K2CdCrF7 (Imma)

The starting structure is that of Na2MgAlF7 (Ima2), with Al replaced by Cr, Mg replaced by Cd, and Na replaced by K.

Method
VASP relaxed the atoms and the lattice in PBE+U, with PBE PAW potentials (F, K_sv, Cr_pv, Cd), a 520 eV cutoff, Gaussian smearing of 0.05 eV, U = 3.7 eV on Cr d and 4×4×4 k-points along the computed cell's own vectors. r2SCAN was run once at that geometry, with no U, from the same starting spins. Its potential for Cr has the 3p shell in the core. The spins are collinear and spin–orbit coupling is left out, so no moment has an orbital part. An atom's moment is the part within a sphere round it, so the atoms' moments needn't add up to the cell's. In a test, such moments on V to Ni lay typically 0.2 to 0.4 μB from measured ordered moments. In a test, a search of spin orders like the one below ended with antiparallel spins for three in four known antiferromagnets, and with parallel ones for seven in eight ferromagnets.

Computing times, on virtual CPUs of a shared server
Method | k-points | Work | Runs | Total CPU time
PBE+U (VASP) | 4×4×4 | 1 cell of 22 atoms, relaxed | 3 | 2.4 h
r2SCAN (VASP) | 4×4×4 | 1 cell of 22 atoms, fixed geometry | 1 | 2.5 h
A total includes any relaxation, mostly from another method's geometry, and further runs for band edges, spin states, other properties or references, whose cells and meshes can differ.

The PBE+U formation energy is against the pure elements, each relaxed by the same method but with no U on Cr. It includes the fitted corrections of Wang et al. (2021) that the Materials Project uses: −0.462 eV for each F and −1.999 eV for each Cr. In a test on known compounds, such values lay typically 0.05 eV per atom from measured enthalpies, and over 0.18 in one case of ten. It doesn't show whether the crystal is stable against other compounds.

Structure
The crystal is orthorhombic, Imma (No. 74), with a = 7.872 Å, b = 11.156 Å, c = 8.292 Å. These and the sites are of the conventional cell, and the computed one has 22 atoms.

Element | Site | Position | Spin moment in PBE+U (μB) | Spin moment in r2SCAN (μB)
F | 16j | 0.3182, 0.1102, 0.0632 | 0.00 | 0.01
F | 4e | 0, 1/4, 0.1194 | 0.00 | 0.00
F | 8h | 0, 0.0813, 0.7087 | 0.00 | 0.01
K | 4d | 1/4, 1/4, 3/4 | 0.00 | 0.00
K | 4a | 0, 0, 0 | 0.00 | 0.00
Cr | 4b | 0, 0, 1/2 | 2.92 | 2.87
Cd | 4c | 1/4, 1/4, 1/4 | 0.00 | 0.00

Results
Property | Method and value
Net spin moment of the 22-atom cell | PBE+U gives 6.00 μB, r2SCAN gives 6.00 μB
Formation energy | PBE+U gives −2.966 eV/atom
Volume | PBE+U gives 16.55 Å³ per atom

In PBE+U the state given has parallel spins, and a gap at the computed k-points. Its spins started with sizes of 4 μB on Cr. The crystal was first relaxed from a start with parallel spins, and one other pattern of signs was then tried at that geometry. The first state is the one given. The other had antiparallel spins that cancel, and lay within 1 meV per atom of Cr of it, above or below. So small a difference leaves the true order open. The relaxation kept the symmetry of the atoms and their starting spins. Any distortions of under 0.02 Å were then averaged out. The crystal started in the space group Ima2 and ended in Imma.